Relaxed structures: KLiS

Films of KLiS with (100) faces were cut to different thicknesses. Each has the bulk's composition, and bare surfaces. The in-plane lattice was held at the bulk's, and all atoms relaxed.

KLiS (P4/nmm), relaxed in HSE06:
{"group": "P4/nmm", "origin": 2, "cell": {"a": 4.307, "c": 6.968}, "sites": [["K", "2c", 0.25, 0.25, 0.6612], ["Li", "2a", 0.25, 0.75, 0], ["S", "2c", 0.25, 0.25, 0.187]]}

The (100) surface of KLiS (P4/nmm), 4.3 Å film, relaxed in HSE06:
6
Lattice="4.3068 0 0 0 6.9681 0 0 0 15.1345" pbc="T T F"
K 2.153 2.642 6.15
Li 0 6.461 6.854
S 2.153 5.481 7.041
S 0 1.488 8.093
Li 2.153 0.507 8.281
K 0 4.326 8.985

The (100) surface of KLiS (P4/nmm), 4.3 Å film, relaxed in PBEsol:
6
Lattice="4.2688 0 0 0 6.9099 0 0 0 15.1345" pbc="T T F"
K 2.134 2.617 6.156
Li 0 6.407 6.835
S 2.134 5.419 7.061
S 0 1.491 8.074
Li 2.134 0.503 8.299
K 0 4.293 8.978

The (100) surface of KLiS (P4/nmm), 4.3 Å film, relaxed in r2SCAN:
6
Lattice="4.3097 0 0 0 6.9531 0 0 0 15.1345" pbc="T T F"
K 2.155 2.619 6.147
Li 0 6.45 6.835
S 2.155 5.468 7.024
S 0 1.485 8.11
Li 2.155 0.503 8.3
K 0 4.335 8.987

The (100) surface of KLiS (P4/nmm), 8.5 Å film, relaxed in HSE06:
12
Lattice="4.3068 0 0 0 6.9681 0 0 0 19.4034" pbc="T T F"
K 2.153 2.372 6.369
S 2.153 5.495 6.666
Li 0 6.452 6.677
S 0 1.259 8.464
Li 2.153 6.919 8.603
K 0 4.505 8.798
K 2.153 2.463 10.605
Li 0 0.049 10.8
S 2.153 5.709 10.94
Li 2.153 0.516 12.726
S 0 1.473 12.738
K 0 4.596 13.034

The (100) surface of KLiS (P4/nmm), 8.5 Å film, relaxed in PBEsol:
12
Lattice="4.2688 0 0 0 6.9099 0 0 0 19.4034" pbc="T T F"
K 2.134 2.343 6.405
S 2.134 5.418 6.704
Li 0 6.391 6.689
S 0 1.249 8.472
Li 2.134 6.851 8.626
K 0 4.455 8.813
K 2.134 2.455 10.591
Li 0 0.059 10.777
S 2.134 5.661 10.932
Li 2.134 0.519 12.714
S 0 1.492 12.699
K 0 4.567 12.998

The (100) surface of KLiS (P4/nmm), 8.5 Å film, relaxed in r2SCAN:
12
Lattice="4.3097 0 0 0 6.9531 0 0 0 19.4034" pbc="T T F"
K 2.155 2.344 6.359
S 2.155 5.457 6.676
Li 0 6.418 6.672
S 0 1.251 8.463
Li 2.155 6.895 8.612
K 0 4.476 8.811
K 2.155 2.477 10.592
Li 0 0.058 10.791
S 2.155 5.703 10.941
Li 2.155 0.535 12.731
S 0 1.496 12.727
K 0 4.609 13.044

The (100) surface of KLiS (P4/nmm), 12.8 Å film, relaxed in HSE06:
18
Lattice="4.3068 0 0 0 6.9681 0 0 0 23.6724" pbc="T T F"
K 2.153 2.328 6.365
S 2.153 5.478 6.609
Li 0 6.417 6.652
S 0 1.22 8.485
Li 2.153 6.857 8.575
K 0 4.428 8.745
K 2.153 2.297 10.705
Li 0 6.932 10.738
S 2.153 5.646 10.824
S 0 1.322 12.848
Li 2.153 0.036 12.934
K 0 4.671 12.967
K 2.153 2.54 14.928
Li 0 0.111 15.097
S 2.153 5.748 15.188
Li 2.153 0.551 17.02
S 0 1.49 17.063
K 0 4.64 17.307

The (100) surface of KLiS (P4/nmm), 12.8 Å film, relaxed in PBEsol:
18
Lattice="4.2688 0 0 0 6.9099 0 0 0 23.6724" pbc="T T F"
K 2.134 2.323 6.422
S 2.134 5.423 6.66
Li 0 6.379 6.681
S 0 1.225 8.516
Li 2.134 6.807 8.612
K 0 4.395 8.771
K 2.134 2.294 10.716
Li 0 6.878 10.747
S 2.134 5.59 10.834
S 0 1.32 12.839
Li 2.134 0.032 12.926
K 0 4.616 12.956
K 2.134 2.515 14.901
Li 0 0.102 15.06
S 2.134 5.685 15.157
Li 2.134 0.531 16.992
S 0 1.487 17.012
K 0 4.587 17.251

The (100) surface of KLiS (P4/nmm), 12.8 Å film, relaxed in r2SCAN:
18
Lattice="4.3097 0 0 0 6.9531 0 0 0 23.6724" pbc="T T F"
K 2.155 2.303 6.357
S 2.155 5.443 6.614
Li 0 6.385 6.642
S 0 1.209 8.485
Li 2.155 6.833 8.581
K 0 4.402 8.752
K 2.155 2.304 10.696
Li 0 6.914 10.739
S 2.155 5.622 10.829
S 0 1.331 12.843
Li 2.155 0.039 12.933
K 0 4.649 12.976
K 2.155 2.551 14.921
Li 0 0.12 15.092
S 2.155 5.744 15.188
Li 2.155 0.568 17.03
S 0 1.51 17.058
K 0 4.65 17.315

The (100) surface of KLiS (P4/nmm), 17.1 Å film, relaxed in HSE06:
24
Lattice="4.3068 0 0 0 6.9681 0 0 0 27.9413" pbc="T T F"
K 2.153 2.339 6.348
S 2.153 5.498 6.578
Li 0 6.433 6.629
S 0 1.229 8.476
Li 2.153 6.863 8.553
K 0 4.433 8.71
K 2.153 2.281 10.703
Li 0 6.914 10.725
S 2.153 5.638 10.784
S 0 1.293 12.865
K 0 4.593 12.921
Li 2.153 6.952 12.9
Li 0 0.016 15.041
K 2.153 2.375 15.02
S 2.153 5.675 15.077
Li 2.153 0.054 17.216
S 0 1.33 17.157
K 0 4.687 17.238
K 2.153 2.535 19.232
Li 0 0.105 19.388
S 2.153 5.739 19.466
Li 2.153 0.535 21.313
S 0 1.47 21.363
K 0 4.629 21.593

The (100) surface of KLiS (P4/nmm), 17.1 Å film, relaxed in PBEsol:
24
Lattice="4.2688 0 0 0 6.9099 0 0 0 27.9413" pbc="T T F"
K 2.134 2.343 6.427
S 2.134 5.452 6.649
Li 0 6.405 6.678
S 0 1.244 8.528
Li 2.134 6.822 8.61
K 0 4.41 8.757
K 2.134 2.287 10.736
S 2.134 5.591 10.813
Li 0 6.871 10.754
S 0 1.299 12.877
K 0 4.55 12.928
Li 2.134 6.899 12.911
Li 0 0.011 15.03
K 2.134 2.36 15.014
S 2.134 5.611 15.064
S 0 1.319 17.128
Li 2.134 0.039 17.187
K 0 4.623 17.205
K 2.134 2.5 19.184
Li 0 0.087 19.331
S 2.134 5.666 19.414
Li 2.134 0.505 21.263
S 0 1.458 21.292
K 0 4.567 21.514

The (100) surface of KLiS (P4/nmm), 17.1 Å film, relaxed in r2SCAN:
24
Lattice="4.3097 0 0 0 6.9531 0 0 0 27.9413" pbc="T T F"
K 2.155 2.338 6.339
S 2.155 5.488 6.576
Li 0 6.427 6.615
S 0 1.238 8.476
Li 2.155 6.859 8.555
K 0 4.426 8.708
K 2.155 2.3 10.7
Li 0 6.908 10.725
S 2.155 5.624 10.782
S 0 1.3 12.865
K 0 4.575 12.921
Li 2.155 6.94 12.899
Li 0 0.013 15.042
K 2.155 2.378 15.02
S 2.155 5.653 15.077
Li 2.155 0.045 17.217
S 0 1.329 17.159
K 0 4.653 17.242
K 2.155 2.527 19.233
Li 0 0.094 19.386
S 2.155 5.715 19.465
Li 2.155 0.526 21.327
S 0 1.465 21.366
K 0 4.616 21.602
